Relaxed structures: K2PtC2

Biaxial strain was applied to K2PtC2 in the (0001) plane. Positive strain is tensile. The atoms and the rest of the lattice relaxed, so that the only stress is the imposed one.

K2PtC2 (P-3m1), relaxed in PBE (GPAW):
{"group": "P-3m1", "cell": {"a": 5.188, "c": 5.224}, "sites": [["C", "2c", 0, 0, 0.1221], ["K", "2d", "1/3", "2/3", 0.7751], ["Pt", "1b", 0, 0, 0.5]]}

K2PtC2 (P-3m1), -2% biaxial strain in the (0001) plane, relaxed in PBE (GPAW):
{"group": "P-3m1", "cell": {"a": 5.084, "c": 5.231}, "sites": [["C", "2c", 0, 0, 0.1218], ["K", "2d", "1/3", "2/3", 0.7779], ["Pt", "1b", 0, 0, 0.5]]}

K2PtC2 (P-3m1), -1% biaxial strain in the (0001) plane, relaxed in PBE (GPAW):
{"group": "P-3m1", "cell": {"a": 5.136, "c": 5.227}, "sites": [["C", "2c", 0, 0, 0.122], ["K", "2d", "1/3", "2/3", 0.7765], ["Pt", "1b", 0, 0, 0.5]]}

K2PtC2 (P-3m1), +1% biaxial strain in the (0001) plane, relaxed in PBE (GPAW):
{"group": "P-3m1", "cell": {"a": 5.24, "c": 5.221}, "sites": [["C", "2c", 0, 0, 0.1222], ["K", "2d", "1/3", "2/3", 0.7737], ["Pt", "1b", 0, 0, 0.5]]}

K2PtC2 (P-3m1), +2% biaxial strain in the (0001) plane, relaxed in PBE (GPAW):
{"group": "P-3m1", "cell": {"a": 5.291, "c": 5.218}, "sites": [["C", "2c", 0, 0, 0.1224], ["K", "2d", "1/3", "2/3", 0.7722], ["Pt", "1b", 0, 0, 0.5]]}

K2PtC2 (P-3m1), +2% biaxial strain in the (0001) plane, other dimensions held, relaxed in PBE (GPAW):
{"group": "P-3m1", "cell": {"a": 5.291, "c": 5.224}, "sites": [["C", "2c", 0, 0, 0.1223], ["K", "2d", "1/3", "2/3", 0.772], ["Pt", "1b", 0, 0, 0.5]]}
